Monoclinic La2Ru2Ga from first principles

This crystal was derived from La2Ru2Al (C2/c) by replacing Al by Ga.

How was it computed?
We optimised the atoms and lattice with plane-wave r2SCAN in our DFT code, keeping the symmetry. For comparison we relaxed it with the hybrid HSE06 (our DFT code) and PBEsol (our DFT code).

Computing times, on virtual CPUs of a shared AMD EPYC server
Method | k-points | One run
r2SCAN (our DFT code) | 7×7×5 | 2 min on 1 CPU
PBEsol (our DFT code) | 7×7×5 | 80 s on 1 CPU
TM (VASP) | 7×7×5 | not given
HSE06 (our DFT code) | 7×7×5 | 77 s on 8 CPUs
One run is the wall time to compute the 10-atom cell from scratch, at fixed geometry with those k-points, plus any analysis of its bands, orbitals and charges, which differs between methods.

HSE06 tends to make a metal's bands too wide and its moments too large, so a GGA is often nearer to measurement. The density of states is a broadened average over interpolated bands, and can be 20% or more from the value at the Fermi level itself.

Where are the atoms?
The crystal is monoclinic (C2/c). Its primitive cell in extended XYZ format, in Å:
10
Lattice="5.0522 -2.9531 -0.1257 5.0522 2.9531 -0.1257 -2.6458 0 7.4614" pbc="T T T"
Ga 3.068 0.547 5.47
Ga 4.391 -0.547 1.74
Ru 6.356 -0.931 0.081
Ru 1.103 0.931 7.129
Ru 2.426 -0.931 3.398
Ru 5.033 0.931 3.812
La -0.216 0.858 4.866
La 7.675 -0.858 2.345
La 6.352 0.858 6.075
La 1.106 -0.858 1.135

What is known of its stability?
At 0 K, PBEsol finds no imaginary vibration at the zone centre.

What does the calculation predict?
Formation energy (eV/atom): r2SCAN gives −0.445, HSE06 gives −0.480, PBEsol gives −0.374
Volume per atom (Å³): r2SCAN gives 22.07, HSE06 gives 21.95, PBEsol gives 21.11
Bulk modulus (GPa): r2SCAN gives 84, PBEsol gives 99
Density of states within 0.4 eV of E_F (states/eV per atom): r2SCAN gives 0.56, HSE06 gives 0.38, PBEsol gives 0.65
Shear modulus (GPa): r2SCAN gives 26, PBEsol gives 24
Debye temperature from elasticity (K): r2SCAN gives 213, PBEsol gives 202

It has no band gap in r2SCAN. It has none in HSE06 either.